Relaxed structures: TaTiB4

One point defect at a time was put into TaTiB4: B vacancy; Ta vacancy; Ti vacancy. The perfect cell has 24 atoms. Its lattice was held, and the atoms relaxed.

TaTiB4 (P6/mmm), relaxed in PBEsol (VASP):
{"group": "P6/mmm", "cell": {"a": 3.057, "c": 6.45}, "sites": [["B", "4h", "1/3", "2/3", 0.2575], ["Ta", "1a", 0, 0, 0], ["Ti", "1b", 0, 0, 0.5]]}

A neutral B vacancy in TaTiB4 (P6/mmm), 24-atom cell, relaxed in PBEsol (VASP):
{"group": "P3m1", "cell": {"a": 6.114, "c": 6.45}, "sites": [["B", "1a", 0, 0, 0.7413], ["B", "1c", "2/3", "1/3", 0.2567], ["B", "1c", "2/3", "1/3", 0.746], ["B", "3d", 0.0006, 0.5003, 0.7426], ["B", "3d", 0.0018, 0.5009, 0.2567], ["B", "3d", 0.1656, 0.3313, 0.2548], ["B", "3d", 0.167, 0.334, 0.7432], ["Ta", "1b", "1/3", "2/3", 0.0026], ["Ta", "3d", 0.3297, 0.1648, 0.0034], ["Ti", "1b", "1/3", "2/3", 0.4974], ["Ti", "3d", 0.3341, 0.1671, 0.4987]]}

A neutral Ta vacancy in TaTiB4 (P6/mmm), 24-atom cell, relaxed in PBEsol (VASP):
{"group": "P6/mmm", "cell": {"a": 6.114, "c": 6.45}, "sites": [["B", "4h", "1/3", "2/3", 0.2593], ["B", "12o", 0.165, 0.33, 0.2515], ["Ta", "3f", 0, 0.5, 0], ["Ti", "1b", 0, 0, 0.5], ["Ti", "3g", 0, 0.5, 0.5]]}

A neutral Ti vacancy in TaTiB4 (P6/mmm), 24-atom cell, relaxed in PBEsol (VASP):
{"group": "P6/mmm", "cell": {"a": 6.114, "c": 6.45}, "sites": [["B", "4h", "1/3", "2/3", 0.2554], ["B", "12o", 0.1652, 0.3304, 0.2612], ["Ta", "1a", 0, 0, 0], ["Ta", "3f", 0, 0.5, 0], ["Ti", "3g", 0, 0.5, 0.5]]}
